Monoclinic LiAgCO3 from first principles

The starting structure is that of Ag2CO3 (P2_1/m), with half of the Ag replaced by Li in one ordered arrangement.

How was it computed?
The geometry is from PBE (VASP, 520 eV cutoff) under symmetry constraints. Single-point runs followed with the hybrid HSE06@PBE (GPAW). Values from the machine-learned potential MACE-MPA-0 follow a separate relaxation.

Computing times, on virtual CPUs of a shared server
Method | k-points | One run
PBE (VASP) | 8×3×5 | not given
r2SCAN (VASP) | 8×3×5 | not given
HSE06@PBE (GPAW) | 4×2×3 | 2.5 min on 4 CPUs
MACE-MPA-0 | n/a | under 1 s on 1 CPU
One run is the wall time to compute the 12-atom cell from scratch, at fixed geometry with those k-points, plus any analysis of its bands, orbitals and charges, which differs between methods.

A machine-learned potential finds that this structure, once disturbed, distorts and gains at least 6 meV per atom. The formation energy's elemental references include diamond-cubic C.

Where are the atoms?
The crystal is monoclinic (Pm). Its primitive cell in fractional coordinates:
a, b, c = 3.316, 9.408, 4.961 Å; α, β, γ = 90°, 102.32°, 90°
Li 0.8078 0.8274 0.6919
Li 0.8078 0.1726 0.6919
C 0.853 0.5 0.7287
C 0.1442 0 0.3012
O 0.2268 0.8822 0.4494
O 0.7467 0.3786 0.6174
O 0.0996 0.5 0.977
O 0.9961 0 0.0437
O 0.2268 0.1178 0.4494
O 0.7467 0.6214 0.6174
Ag 0.1722 0.3136 0.216
Ag 0.1722 0.6864 0.216

What does the calculation predict?
Property | PBE | HSE06@PBE | MACE-MPA-0
Band gap (eV) | 1.54 | 3.00 | n/a
Formation energy (eV/atom) | −1.290 | n/a | −1.411
Volume per atom (Å³) | 12.60 | n/a | 12.85
Bulk modulus (GPa) | n/a | n/a | 34

In PBE the gap is indirect; the valence edge is mainly Ag d and O p.

What is known of its stability?
At 0 K, MACE-MPA-0 finds it unstable, with imaginary vibration in a supercell of 48 atoms (down to 35i cm⁻¹).